Trigonal Hg3S2Se from first principles

This crystal was built from Zn3S2Se (P3m1; itself made from ZnS by substitution) by replacing Zn by Hg.

We optimised the atoms and lattice with plane-wave PBE, keeping the symmetry. We then ran the hybrid r2SCAN0+D4 on the result. For comparison we relaxed it with the machine-learned potential PET-MAD-S 1.6+D3(BJ) and r2SCAN.

Computing times, on virtual CPUs of a shared Intel Xeon (Granite Rapids) server
Method | k-points | One run
PBE | 7×7×1 | 94 s on 1 CPU
r2SCAN | 7×7×1 | 42 s on 1 CPU
r2SCAN0+D4 | 4×4×1 | 5.9 min on 2 CPUs
PET-MAD-S 1.6+D3(BJ) | n/a | under 1 s on 1 CPU
One run is the wall time to compute the 12-atom cell from scratch, at fixed geometry with those k-points, plus any analysis of its bands, orbitals and charges, which differs between methods.

Spin-orbit coupling is left out of the properties listed below, though the crystal holds Hg. The formation energy's elemental references include the S8 molecule.

The crystal is trigonal (P3m1). Its primitive cell in fractional coordinates:
a, b, c = 4.297, 4.297, 21.102 Å; α, β, γ = 90°, 90°, 120°
S 0.6667 0.3333 0.0347
S 0 0 0.5479
S 0.6667 0.3333 0.7101
S 0.3333 0.6667 0.8722
Hg 0.6667 0.3333 0.157
Hg 0 0 0.6715
Hg 0 0 0.3327
Hg 0.6667 0.3333 0.8334
Hg 0.3333 0.6667 0.5094
Hg 0.3333 0.6667 0.9954
Se 0 0 0.2052
Se 0.3333 0.6667 0.3804

Property | PBE | r2SCAN0+D4 | PET-MAD-S 1.6+D3(BJ) | r2SCAN
Band gap (eV) | 0.00 | 0.65 | n/a | 0.00
Formation energy (eV/atom) | −0.166 | n/a | −0.255 | −0.230
Volume per atom (Å³) | 28.12 | n/a | 26.85 | 27.19
Bulk modulus (GPa) | 47 | n/a | 53 | 55
Highest TO phonon at Γ (cm⁻¹) | 259 | n/a | 278 | 275

It has no band gap in PBE.

At 0 K, PBE finds no imaginary vibration at the zone centre.